Relaxed structures: In6P2As3Sb

One point defect at a time was put into In6P2As3Sb: Sb-on-As antisite (site 1 of 3); Sb-on-As antisite (site 2 of 3); In vacancy (site 3 of 6). The perfect cell has 24 atoms. Its lattice was held, and the atoms relaxed.

In6P2As3Sb (P1), relaxed in HSE06:
24
Lattice="0 8.6421 0 -2.4831 4.3211 7.0451 11.2212 -2.1605 0.0167" pbc="T T T"
In 7.469 0 0.049
In 11.162 2.16 0.049
In 7.469 4.321 0.049
In 11.162 6.481 0.049
In 3.81 2.16 0.124
In 3.81 6.481 0.124
As 2.492 0 0.871
P 9.933 0 0.867
P 6.275 2.16 0.914
As 2.492 4.321 0.871
P 9.933 4.321 0.867
P 6.275 6.481 0.914
In 9.865 -0.001 3.446
In 9.865 4.321 3.446
In 6.246 2.161 3.498
In 2.613 4.322 3.472
In 6.246 6.482 3.498
In 2.613 8.643 3.472
As 8.696 2.16 4.42
As 5.048 4.321 4.426
Sb 1.238 6.483 4.409
As 8.696 6.481 4.42
As 5.048 8.642 4.426
Sb 1.238 10.804 4.409

In6P2As3Sb (started in P1), relaxed in PBEsol0:
{"group": "Cm", "cell": {"a": 22.193, "b": 4.276, "c": 7.403, "beta": 109.33}, "sites": [["As", "2a", 0.1246, 0, 0.1231], ["As", "2a", 0.2944, 0, 0.6274], ["As", "2a", 0.4567, 0.5, 0.6255], ["In", "2a", 0.171, 0, 0.4915], ["In", "2a", 0.1718, 0.5, 0.0174], ["In", "2a", 0.333, 0.5, 0.4948], ["In", "2a", 0.3334, 0, 0.0053], ["In", "2a", 0.493, 0, 0.4858], ["In", "2a", 0.4978, 0.5, 0.0043], ["P", "2a", 0.294, 0.5, 0.1285], ["P", "2a", 0.456, 0, 0.1204], ["Sb", "2a", 0.1241, 0.5, 0.626]]}

A neutral Sb-on-As antisite (site 1 of 3) in In6P2As3Sb (P1), 24-atom cell, relaxed in r2SCAN:
24
Lattice="0 8.6472 0 -2.4956 4.3236 7.0703 11.2426 -2.1618 0.0044" pbc="T T T"
In 7.46 4.333 0.037
In 11.179 6.482 0.027
In 7.517 -0.013 0.062
In 3.893 2.079 0.103
In 3.873 6.569 0.098
As 2.487 0.003 0.872
P 9.951 -0.019 0.87
P 6.327 2.143 0.915
Sb 2.471 4.321 0.865
P 9.912 4.344 0.853
P 6.298 6.501 0.904
In 9.871 0.006 3.446
In 9.86 4.318 3.435
In 6.253 2.155 3.499
In 6.245 6.49 3.48
In 2.631 8.646 3.469
In 2.66 4.327 3.586
As 8.702 2.16 4.426
Sb 1.221 6.491 4.426
As 8.687 6.487 4.398
As 5.052 8.645 4.438
Sb 1.229 10.805 4.424
As 5.098 4.324 4.472
In 8.551 6.491 7.06

A neutral Sb-on-As antisite (site 1 of 3) in In6P2As3Sb (P1), 24-atom cell, relaxed in PBEsol:
24
Lattice="-0.0002 8.6016 0.0001 -2.4852 4.3009 7.0372 11.1994 -2.1507 0.0057" pbc="T T T"
In 7.431 4.311 0.04
In 11.134 6.448 0.029
In 7.488 -0.013 0.065
In 3.882 2.068 0.104
In 3.86 6.535 0.099
P 9.874 4.322 0.849
As 2.474 0.004 0.867
P 9.914 -0.018 0.867
P 6.305 2.132 0.911
Sb 2.459 4.298 0.858
P 6.274 6.466 0.899
In 9.835 0.007 3.429
In 9.824 4.296 3.418
In 6.229 2.143 3.481
In 6.221 6.456 3.462
In 2.622 8.599 3.453
In 2.65 4.303 3.568
As 8.669 2.15 4.407
Sb 1.214 6.456 4.406
As 8.654 6.454 4.38
As 5.033 8.598 4.421
Sb 1.222 10.746 4.405
As 5.079 4.301 4.454
In 8.517 6.457 7.031

A neutral Sb-on-As antisite (site 1 of 3) in In6P2As3Sb (P1), 24-atom cell, relaxed in HSE06:
24
Lattice="0 8.6421 0 -2.4831 4.3211 7.0451 11.2212 -2.1605 0.0167" pbc="T T T"
In 7.448 4.334 0.04
In 11.168 6.48 0.037
In 7.504 -0.011 0.065
In 3.867 2.09 0.105
In 3.849 6.554 0.106
As 2.488 0.004 0.872
P 9.936 -0.017 0.876
P 6.31 2.145 0.909
Sb 2.469 4.319 0.888
P 9.899 4.341 0.858
P 6.284 6.499 0.901
In 9.861 4.316 3.44
In 9.874 0.005 3.451
In 6.243 2.157 3.491
In 6.237 6.486 3.474
In 2.613 8.638 3.466
In 2.633 4.318 3.6
As 8.692 2.158 4.413
Sb 1.229 6.488 4.414
As 8.679 6.483 4.389
As 5.044 8.641 4.419
Sb 1.237 10.789 4.419
As 5.087 4.323 4.454
In 8.561 6.486 7.049

A neutral Sb-on-As antisite (site 1 of 3) in In6P2As3Sb (P1), 24-atom cell, relaxed in PBEsol0:
24
Lattice="0 8.552 0 -2.4584 4.276 6.9826 11.0965 -2.138 0.0119" pbc="T T T"
In 7.364 4.288 0.037
In 11.041 6.412 0.031
In 7.421 -0.011 0.063
In 3.833 2.063 0.104
In 3.813 6.489 0.105
P 9.789 4.297 0.846
As 2.458 0.004 0.862
P 9.828 -0.017 0.863
P 6.245 2.123 0.902
Sb 2.439 4.273 0.872
P 6.217 6.431 0.893
In 9.753 0.007 3.411
In 9.741 4.271 3.4
In 6.164 6.419 3.44
In 2.59 8.547 3.432
In 6.172 2.133 3.457
In 2.612 4.272 3.562
As 8.579 6.417 4.347
As 8.594 2.137 4.374
As 5.033 4.277 4.417
Sb 1.209 6.419 4.373
As 4.988 8.551 4.382
Sb 1.216 10.676 4.378
In 8.455 6.421 6.978

A neutral Sb-on-As antisite (site 2 of 3) in In6P2As3Sb (P1), 24-atom cell, relaxed in r2SCAN:
24
Lattice="0 8.6472 0 -2.4956 4.3236 7.0703 11.2426 -2.1618 0.0044" pbc="T T T"
In 11.159 2.161 0.016
In 11.175 6.485 0.037
In 7.494 -0.001 0.142
In 3.835 2.15 0.133
In 7.495 4.322 0.055
In 3.834 6.496 0.139
As 2.474 4.323 0.805
As 2.492 0 0.868
P 9.971 -0.001 0.886
P 6.296 2.161 0.92
P 9.954 4.323 0.861
P 6.294 6.483 0.915
In 2.468 4.336 3.388
In 9.847 4.337 3.439
In 9.911 -0.015 3.458
In 6.319 2.087 3.481
In 6.292 6.559 3.47
In 2.65 8.642 3.462
As 8.749 2.145 4.432
Sb 5.011 4.32 4.435
Sb 1.194 6.519 4.432
As 8.706 6.501 4.421
Sb 1.241 10.782 4.444
As 5.059 8.649 4.453

A neutral Sb-on-As antisite (site 2 of 3) in In6P2As3Sb (P1), 24-atom cell, relaxed in PBEsol:
24
Lattice="-0.0002 8.6016 0.0001 -2.4852 4.3009 7.0372 11.1994 -2.1507 0.0057" pbc="T T T"
In 11.113 2.149 0.019
In 11.129 6.452 0.04
In 7.465 -0.002 0.144
In 3.827 2.137 0.136
In 7.467 4.3 0.059
In 3.824 6.463 0.14
As 2.464 4.3 0.793
As 2.48 0 0.86
P 9.932 -0.001 0.882
P 6.275 2.151 0.917
P 9.917 4.301 0.858
P 6.271 6.448 0.912
In 9.875 -0.017 3.441
In 2.452 4.314 3.367
In 9.811 4.315 3.422
In 2.644 8.596 3.444
In 6.298 2.078 3.466
In 6.265 6.522 3.454
As 8.719 2.134 4.415
Sb 4.984 4.295 4.416
Sb 1.189 6.489 4.415
As 8.671 6.466 4.403
As 5.041 8.604 4.437
Sb 1.236 10.723 4.425

A neutral Sb-on-As antisite (site 2 of 3) in In6P2As3Sb (P1), 24-atom cell, relaxed in HSE06:
24
Lattice="0 8.6421 0 -2.4831 4.3211 7.0451 11.2212 -2.1605 0.0167" pbc="T T T"
In 11.147 2.161 0.028
In 11.161 6.485 0.05
In 7.481 0.002 0.14
In 3.823 2.151 0.132
In 7.484 4.323 0.059
In 3.823 6.495 0.135
As 2.477 4.324 0.812
As 2.493 0.002 0.876
P 9.956 0.002 0.895
P 6.287 2.164 0.919
P 9.941 4.324 0.872
P 6.284 6.484 0.913
In 2.452 4.322 3.394
In 9.843 4.336 3.449
In 9.899 -0.018 3.466
In 6.303 2.09 3.477
In 6.274 6.55 3.466
In 2.637 8.63 3.471
As 8.734 2.145 4.424
Sb 5.002 4.318 4.417
Sb 1.205 6.508 4.417
As 8.689 6.496 4.412
As 5.057 8.644 4.439
Sb 1.244 10.769 4.427

A neutral Sb-on-As antisite (site 2 of 3) in In6P2As3Sb (P1), 24-atom cell, relaxed in PBEsol0:
24
Lattice="0 8.552 0 -2.4584 4.276 6.9826 11.0965 -2.138 0.0119" pbc="T T T"
In 11.021 2.137 0.021
In 11.036 6.415 0.043
In 7.397 -0.001 0.139
In 3.782 2.126 0.13
In 7.399 4.276 0.056
In 3.78 6.424 0.139
As 2.446 4.274 0.802
As 2.463 0 0.865
P 9.846 -0.001 0.88
P 6.218 2.139 0.909
P 9.831 4.276 0.857
P 6.214 6.412 0.905
In 9.787 -0.017 3.426
In 6.235 2.069 3.443
In 2.426 4.283 3.358
In 9.726 4.29 3.407
In 6.205 6.486 3.432
In 2.609 8.546 3.432
As 8.639 2.122 4.383
Sb 4.946 4.274 4.38
Sb 1.185 6.446 4.378
As 8.594 6.428 4.371
As 4.998 8.556 4.401
Sb 1.227 10.661 4.393

A neutral In vacancy (site 3 of 6) in In6P2As3Sb (P1), 24-atom cell, relaxed in r2SCAN:
23
Lattice="0 8.6472 0 -2.4956 4.3236 7.0703 11.2426 -2.1618 0.0044" pbc="T T T"
P 9.942 -0.012 0.733
P 10.058 4.253 0.707
As 2.552 0.048 0.797
As 2.521 4.359 0.842
P 6.298 6.485 0.816
P 6.202 2.192 0.873
In -0.964 6.21 3.304
In 6.342 6.389 3.421
In 9.88 8.563 3.353
In 6.044 2.263 3.487
In 2.064 5.027 3.491
In 2.568 8.359 3.496
Sb 1.336 2.236 4.167
As 8.897 6.249 4.22
As 8.647 2.119 4.255
As 4.728 4.464 4.319
As 5.1 8.574 4.373
Sb 1.352 6.573 6.841
In 8.699 2.157 6.939
In 8.749 6.408 6.881
In 4.967 4.335 6.987
In 5.035 8.659 7.049
In 1.355 10.827 6.958

A neutral In vacancy (site 3 of 6) in In6P2As3Sb (P1), 24-atom cell, relaxed in PBEsol:
23
Lattice="-0.0002 8.6016 0.0001 -2.4852 4.3009 7.0372 11.1994 -2.1507 0.0057" pbc="T T T"
P 9.906 -0.012 0.731
P 10.022 4.232 0.71
As 2.541 0.037 0.796
P 6.273 6.445 0.808
P 6.181 2.169 0.853
As 2.512 4.332 0.86
In 9.853 -0.072 3.337
In -0.971 6.196 3.295
In 6.322 6.345 3.4
In 6.007 2.244 3.455
In 2.055 5.05 3.508
In 2.546 8.293 3.496
Sb 1.353 2.24 4.13
As 8.607 2.115 4.232
As 8.869 6.229 4.21
As 4.699 4.435 4.293
As 5.081 8.516 4.352
Sb 1.342 6.529 6.787
In 8.669 2.147 6.909
In 8.722 6.377 6.864
In 1.348 10.759 6.918
In 4.954 4.305 6.952
In 5.017 8.607 7.019

A neutral In vacancy (site 3 of 6) in In6P2As3Sb (P1), 24-atom cell, relaxed in HSE06:
23
Lattice="0 8.6421 0 -2.4831 4.3211 7.0451 11.2212 -2.1605 0.0167" pbc="T T T"
P 9.925 -0.011 0.739
P 10.04 4.259 0.706
As 2.547 0.057 0.799
P 6.284 6.477 0.819
P 6.189 2.185 0.866
As 2.519 4.331 0.854
In 9.868 -0.071 3.349
In -0.977 6.244 3.28
In 6.33 6.386 3.414
In 6.044 2.25 3.472
In 2.085 4.973 3.498
In 2.551 8.378 3.49
As 8.649 2.136 4.241
Sb 1.323 2.228 4.186
As 8.878 6.269 4.222
As 4.744 4.449 4.31
As 5.084 8.564 4.359
Sb 1.366 6.563 6.793
In 8.699 2.164 6.922
In 8.747 6.407 6.88
In 4.966 4.328 6.973
In 5.03 8.651 7.028
In 1.345 10.81 6.966
